Relaxed structures: Co7Pt

In Co7Pt, one Co atom in 28 (next to 12 Co) was replaced by Fe, Ni or Cu. All runs used one cell of 32 atoms, in which the atoms and the lattice relaxed.

Fe substituting for Co (next to 12 Co) in Co7Pt (Fm-3m), 1 in 28, spin-polarized, relaxed in r2SCAN:
{"group": "Pm-3m", "cell": {"a": 7.188}, "sites": [["Co", "3c", 0, 0.5, 0.5], ["Co", "12i", 0, 0.2517, 0.2517], ["Co", "12j", 0.2501, 0.2501, 0.5], ["Fe", "1a", 0, 0, 0], ["Pt", "1b", 0.5, 0.5, 0.5], ["Pt", "3d", 0, 0, 0.5]]}

Fe substituting for Co (next to 12 Co) in Co7Pt (Fm-3m), 1 in 28, spin-polarized, relaxed in PBEsol:
{"group": "Pm-3m", "cell": {"a": 7.098}, "sites": [["Co", "3c", 0, 0.5, 0.5], ["Co", "12i", 0, 0.2516, 0.2516], ["Co", "12j", 0.2499, 0.2499, 0.5], ["Fe", "1a", 0, 0, 0], ["Pt", "1b", 0.5, 0.5, 0.5], ["Pt", "3d", 0, 0, 0.5]]}

Ni substituting for Co (next to 12 Co) in Co7Pt (Fm-3m), 1 in 28, spin-polarized, relaxed in r2SCAN:
{"group": "Pm-3m", "cell": {"a": 7.179}, "sites": [["Co", "3c", 0, 0.5, 0.5], ["Co", "12i", 0, 0.2507, 0.2507], ["Co", "12j", 0.2502, 0.2502, 0.5], ["Ni", "1a", 0, 0, 0], ["Pt", "1b", 0.5, 0.5, 0.5], ["Pt", "3d", 0, 0, 0.5]]}

Ni substituting for Co (next to 12 Co) in Co7Pt (Fm-3m), 1 in 28, spin-polarized, relaxed in PBEsol:
{"group": "Pm-3m", "cell": {"a": 7.091}, "sites": [["Co", "3c", 0, 0.5, 0.5], ["Co", "12i", 0, 0.2502, 0.2502], ["Co", "12j", 0.2499, 0.2499, 0.5], ["Ni", "1a", 0, 0, 0], ["Pt", "1b", 0.5, 0.5, 0.5], ["Pt", "3d", 0, 0, 0.5]]}

Cu substituting for Co (next to 12 Co) in Co7Pt (Fm-3m), 1 in 28, spin-polarized, relaxed in r2SCAN:
{"group": "Pm-3m", "cell": {"a": 7.189}, "sites": [["Co", "3c", 0, 0.5, 0.5], ["Co", "12i", 0, 0.2529, 0.2529], ["Co", "12j", 0.2506, 0.2506, 0.5], ["Cu", "1a", 0, 0, 0], ["Pt", "1b", 0.5, 0.5, 0.5], ["Pt", "3d", 0, 0, 0.5]]}

Cu substituting for Co (next to 12 Co) in Co7Pt (Fm-3m), 1 in 28, spin-polarized, relaxed in PBEsol:
{"group": "Pm-3m", "cell": {"a": 7.096}, "sites": [["Co", "3c", 0, 0.5, 0.5], ["Co", "12i", 0, 0.2517, 0.2517], ["Co", "12j", 0.2499, 0.2499, 0.5], ["Cu", "1a", 0, 0, 0], ["Pt", "1b", 0.5, 0.5, 0.5], ["Pt", "3d", 0, 0, 0.5]]}
